La3GeN (P4/mbm)

The starting structure is a calculated one from the Open Quantum Materials Database.

Structure relaxed by r2SCAN in our DFT code. Also run on that structure: the hybrid HSE06 (our DFT code). Relaxed separately: PBEsol (our DFT code) and the machine-learned potential PET-OMat-S.

Computing times, on virtual CPUs of a shared AMD EPYC server
Method | k-points | One run
r2SCAN (our DFT code) | 5×5×6 | 61 s on 1 CPU
r2SCAN (VASP) | 5×5×6 | not given
PBEsol (our DFT code) | 5×5×6 | 49 s on 1 CPU
r2SCAN+rVV10+SOC (our DFT code) | 5×5×6 | 73 s on 2 CPUs
r2SCAN-L (VASP) | 5×5×6 | not given
HSE06 (our DFT code) | 5×5×6 | 62 s on 6 CPUs
PET-OMat-S | n/a | under 1 s on 1 CPU
One run is the wall time to compute the 10-atom cell from scratch, at fixed geometry with those k-points, plus any analysis of its bands, orbitals and charges, which differs between methods.

HSE06 tends to make a metal's bands too wide and its moments too large, so a GGA is often nearer to measurement. The density of states is a broadened average over interpolated bands, and can be 20% or more from the value at the Fermi level itself.

data_La3GeN
_symmetry_space_group_name_H-M 'P4/mbm'
_symmetry_Int_Tables_number 127
_cell_length_a 7.022
_cell_length_b 7.022
_cell_length_c 5.143
_cell_angle_alpha 90
_cell_angle_beta 90
_cell_angle_gamma 90
loop_
_atom_site_label
_atom_site_fract_x
_atom_site_fract_y
_atom_site_fract_z
N1 0 0 0.5
Ge1 0 0.5 0
La1 0 0 0
La2 0.3001 0.1999 0.5

At 0 K, PBEsol finds no imaginary vibration at the zone centre, though PET-OMat-S finds it unstable, with imaginary vibration in a supercell of 80 atoms (down to 31i cm⁻¹).

Formation energy (eV/atom): r2SCAN gives −1.048, PBEsol gives −0.965, PET-OMat-S gives −0.947
Volume per atom (Å³): r2SCAN gives 25.36, PBEsol gives 24.40, PET-OMat-S gives 25.35
Bulk modulus (GPa): PBEsol gives 78, PET-OMat-S gives 70
Density of states at E_F (states/eV per atom): r2SCAN gives 0.80, HSE06 gives 0.68, PBEsol gives 0.71
Shear modulus (GPa): PBEsol gives 34, PET-OMat-S gives 31
Debye temperature from elasticity (K): PBEsol gives 255, PET-OMat-S gives 247
Highest phonon at Γ (cm⁻¹): PBEsol gives 379, PET-OMat-S gives 365

It has no band gap in r2SCAN, and the states at the Fermi level are mainly La d. It has none in HSE06 either.